Relaxed structures: Mo

Shear strain was applied to pure Mo between [110] and [001]. The strain is the decrease of the right angle between them, in hundredths of a radian. Only the atoms relaxed in the strained cells.

Mo (Im-3m), +0.75% shear strain between [110] and [001], relaxed in PBEsol (our DFT code):
{"group": "C2/m", "cell": {"a": 3.13, "b": 4.427, "c": 2.701, "beta": 124.98}, "sites": [["Mo", "2a", 0, 0, 0]]}

Mo (Im-3m), +0.75% shear strain between [110] and [001], relaxed in PBE (VASP):
{"group": "C2/m", "cell": {"a": 3.16, "b": 4.469, "c": 2.727, "beta": 124.98}, "sites": [["Mo", "2a", 0, 0, 0]]}

Mo (Im-3m), +0.75% shear strain between [110] and [001], relaxed in r2SCAN (our DFT code):
{"group": "C2/m", "cell": {"a": 3.151, "b": 4.456, "c": 2.719, "beta": 124.98}, "sites": [["Mo", "2a", 0, 0, 0]]}

Mo (Im-3m), +1.5% shear strain between [110] and [001], relaxed in PBEsol (our DFT code):
{"group": "C2/m", "cell": {"a": 3.13, "b": 4.427, "c": 2.692, "beta": 124.69}, "sites": [["Mo", "2a", 0, 0, 0]]}

Mo (Im-3m), +1.5% shear strain between [110] and [001], relaxed in PBE (VASP):
{"group": "C2/m", "cell": {"a": 3.16, "b": 4.469, "c": 2.717, "beta": 124.69}, "sites": [["Mo", "2a", 0, 0, 0]]}

Mo (Im-3m), +1.5% shear strain between [110] and [001], relaxed in r2SCAN (our DFT code):
{"group": "C2/m", "cell": {"a": 3.151, "b": 4.456, "c": 2.71, "beta": 124.69}, "sites": [["Mo", "2a", 0, 0, 0]]}

Mo (Im-3m), +2.25% shear strain between [110] and [001], relaxed in PBEsol (our DFT code):
{"group": "C2/m", "cell": {"a": 3.13, "b": 4.427, "c": 2.682, "beta": 124.4}, "sites": [["Mo", "2a", 0, 0, 0]]}

Mo (Im-3m), +2.25% shear strain between [110] and [001], relaxed in PBE (VASP):
{"group": "C2/m", "cell": {"a": 3.16, "b": 4.469, "c": 2.708, "beta": 124.4}, "sites": [["Mo", "2a", 0, 0, 0]]}

Mo (Im-3m), +2.25% shear strain between [110] and [001], relaxed in r2SCAN (our DFT code):
{"group": "C2/m", "cell": {"a": 3.151, "b": 4.456, "c": 2.7, "beta": 124.4}, "sites": [["Mo", "2a", 0, 0, 0]]}
